Computed properties of Ti3HfCP3 (R3m)

Ti3HfCP3 was modelled from Ti3HfCN3 (R3m; itself made from Ti4CN3 by substitution) by replacing N by P.

Structure relaxed by PBE in the program VASP. Relaxed separately: the machine-learned potential PET-MAD-S 1.6.

Computing times, on virtual CPUs of a shared server
Method | k-points | One run
PBE (VASP) | 12×12×12 | 4 min on 4 CPUs
PET-MAD-S 1.6 | n/a | under 1 s on 1 CPU
One run is the wall time to compute the 8-atom cell from scratch, at fixed geometry with those k-points, plus any analysis of its bands, orbitals and charges, which differs between methods.

The density of states is a broadened average over interpolated bands, and can be 20% or more from the value at the Fermi level itself. The formation energy's elemental references include diamond-cubic C and orthorhombic P.

data_Ti3HfCP3
_symmetry_space_group_name_H-M 'R3m'
_symmetry_Int_Tables_number 160
_cell_length_a 3.423
_cell_length_b 3.423
_cell_length_c 34.819
_cell_angle_alpha 90
_cell_angle_beta 90
_cell_angle_gamma 120
loop_
_atom_site_label
_atom_site_fract_x
_atom_site_fract_y
_atom_site_fract_z
C1 0 0 0.499
P1 0 0 0.755
P2 0 0 0.0036
P3 0 0 0.2426
Ti1 0 0 0.3782
Ti2 0 0 0.864
Ti3 0 0 0.1341
Hf1 0 0 0.6236

At 0 K, PET-MAD-S 1.6 finds no imaginary vibration in a supercell of 32 atoms.

Property | PBE | PET-MAD-S 1.6
Formation energy (eV/atom) | −0.996 | −1.134
Volume per atom (Å³) | 14.72 | 14.61
Bulk modulus (GPa) | n/a | 162
Density of states at E_F (states/eV per atom) | 0.48 | n/a

It has no band gap in PBE, and the states at the Fermi level are mainly Ti d.